Relaxed structures: CSi3

One point defect at a time was put into CSi3: Si vacancy (next to 1 C); Si vacancy (next to 3 C); C vacancy. The perfect cell has 36 atoms. Its lattice was held, and the atoms relaxed.

A neutral Si vacancy (next to 1 C) in CSi3 (P3m1), 36-atom cell, relaxed in PBEsol (GPAW):
{"group": "R3m", "cell": {"a": 10.12, "c": 17.714}, "sites": [["C", "3a", 0, 0, 0.0407], ["C", "3a", 0, 0, 0.3682], ["C", "3a", 0, 0, 0.6966], ["C", "18c", 0.0022, 0.3349, 0.7005], ["Si", "3a", 0, 0, 0.2601], ["Si", "3a", 0, 0, 0.5889], ["Si", "9b", 0.1661, 0.083, 0.8654], ["Si", "9b", 0.2142, 0.1071, 0.0644], ["Si", "9b", 0.2195, 0.4391, 0.1974], ["Si", "9b", 0.2202, 0.1101, 0.7323], ["Si", "9b", 0.2207, 0.4414, 0.8647], ["Si", "9b", 0.2211, 0.4422, 0.0638], ["Si", "18c", 0.0154, 0.3435, 0.592]]}

A neutral Si vacancy (next to 3 C) in CSi3 (P3m1), 36-atom cell, relaxed in PBEsol (GPAW):
{"group": "R3m", "cell": {"a": 10.12, "c": 17.714}, "sites": [["C", "9b", 0.072, 0.536, 0.5861], ["C", "9b", 0.1098, 0.5549, 0.2582], ["C", "9b", 0.1104, 0.5552, 0.9249], ["Si", "3a", 0, 0, 0.0603], ["Si", "3a", 0, 0, 0.2894], ["Si", "3a", 0, 0, 0.4223], ["Si", "3a", 0, 0, 0.6211], ["Si", "3a", 0, 0, 0.7555], ["Si", "9b", 0.0989, 0.1978, 0.1506], ["Si", "9b", 0.1055, 0.5528, 0.4854], ["Si", "9b", 0.1067, 0.5534, 0.1509], ["Si", "18c", 0.0035, 0.3419, 0.7525], ["Si", "18c", 0.0071, 0.3372, 0.9524]]}

A neutral C vacancy in CSi3 (P3m1), 36-atom cell, relaxed in PBEsol (GPAW):
{"group": "R3m", "cell": {"a": 10.12, "c": 17.714}, "sites": [["C", "3a", 0, 0, 0.3629], ["C", "3a", 0, 0, 0.6949], ["C", "18c", 0.0066, 0.3359, 0.3645], ["Si", "3a", 0, 0, 0.01], ["Si", "3a", 0, 0, 0.2541], ["Si", "3a", 0, 0, 0.5871], ["Si", "9b", 0.1641, 0.082, 0.8639], ["Si", "9b", 0.2116, 0.4232, 0.7315], ["Si", "9b", 0.218, 0.436, 0.8635], ["Si", "9b", 0.2203, 0.4406, 0.1934], ["Si", "9b", 0.2216, 0.1108, 0.7306], ["Si", "9b", 0.2217, 0.4434, 0.0602], ["Si", "18c", 0.0164, 0.3404, 0.59]]}
